Computed properties of MgSn2HgSe4 (Imma)

This crystal was derived from MgSn2HgSe4 (P2/m) by rearranging the Mg and Sn atoms into a pattern of space group Imma.

VASP relaxed the cell in r2SCAN, with PBE PAW potentials (Mg, Se, Sn_d, Hg), a 450 eV cutoff, Gaussian smearing of 0.1 eV. That geometry also served for the hybrid HSE06 (VASP). A copy was also relaxed with PBEsol (VASP).

Computing times, on virtual CPUs of a shared Intel Xeon server
Method | k-points | One run
r2SCAN (VASP) | 5×5×5 | not given
r2SCAN (GPAW) | 5×5×5 | 27 min on 8 CPUs
PBEsol (VASP) | 5×5×5 | not given
rMS-RPBEl (VASP) | 5×5×5 | not given
HSE06 (VASP) | 6×6×6 | not given
One run is the wall time to compute the 16-atom cell from scratch, at fixed geometry with those k-points, plus any analysis of its bands, orbitals and charges, which differs between methods. HSE06 (VASP) takes its exact exchange from every second k-point along each axis.

A machine-learned potential finds that this structure, once disturbed, distorts and gains at least 6 meV per atom. HSE06 tends to make a metal's bands too wide and its moments too large, so a GGA is often nearer to measurement. The density of states is a broadened average over interpolated bands, and can be 20% or more from the value at the Fermi level itself.

The crystal is orthorhombic (Imma). Its primitive cell in POSCAR format:
MgSn2HgSe4
1.0
4.566 0 6.8053
-7.1561 4.1209 -0.1331
-7.1561 -4.1209 -0.1331
Mg Sn Se Hg
2 4 8 2
Direct
0 0 0
0.5 0.5 0.5
0 0.5 0.5
0 0 0.5
0 0.5 0
0.5 0 0
0.7483 0.25 0.25
0.7489 0.75 0.75
0.2517 0.75 0.75
0.2511 0.25 0.25
0.2485 0.2485 0.7485
0.2485 0.7485 0.2485
0.7515 0.2515 0.7515
0.7515 0.7515 0.2515
0.5 0.5 0
0.5 0 0.5

Method | Formation energy (eV/atom) | Volume per atom (Å³) | Density of states within 0.4 eV of E_F (states/eV per atom)
r2SCAN | −0.550 | 24.77 | 0.23
HSE06 | n/a | n/a | 0.17
PBEsol | −0.527 | 24.08 | 0.26

It has no band gap in r2SCAN, and the states at the Fermi level are mainly Se p and Sn s. It has none in HSE06 either.

At 0 K, the machine-learned potential PET-OMat-S finds it unstable, with imaginary vibration at the zone centre (down to 28i cm⁻¹). In r2SCAN another ordering, of space group P2/m, lies 13 meV/atom lower.